Relaxed structures: SnAsGe2

Hydrostatic pressure was applied to SnAsGe2. The atoms and the lattice relaxed at each pressure.

SnAsGe2 (Pmm2), at 2 GPa, relaxed in PBEsol (GPAW):
{"group": "Pmm2", "cell": {"a": 5.316, "b": 5.341, "c": 2.86}, "sites": [["As", "1b", 0, 0.5, 0.6978], ["Ge", "1c", 0.5, 0, 0.3154], ["Ge", "1d", 0.5, 0.5, 0.5134], ["Sn", "1a", 0, 0, 0.9734]]}

SnAsGe2 (Pmm2), at 4 GPa, relaxed in PBEsol (GPAW):
{"group": "Pmm2", "cell": {"a": 5.277, "b": 5.301, "c": 2.838}, "sites": [["As", "1b", 0, 0.5, 0.6976], ["Ge", "1c", 0.5, 0, 0.3146], ["Ge", "1d", 0.5, 0.5, 0.5116], ["Sn", "1a", 0, 0, 0.9762]]}

SnAsGe2 (Pmm2), at 8 GPa, relaxed in PBEsol (GPAW):
{"group": "Pmm2", "cell": {"a": 5.212, "b": 5.229, "c": 2.799}, "sites": [["As", "1b", 0, 0.5, 0.6953], ["Ge", "1c", 0.5, 0, 0.3116], ["Ge", "1d", 0.5, 0.5, 0.5113], ["Sn", "1a", 0, 0, 0.9819]]}
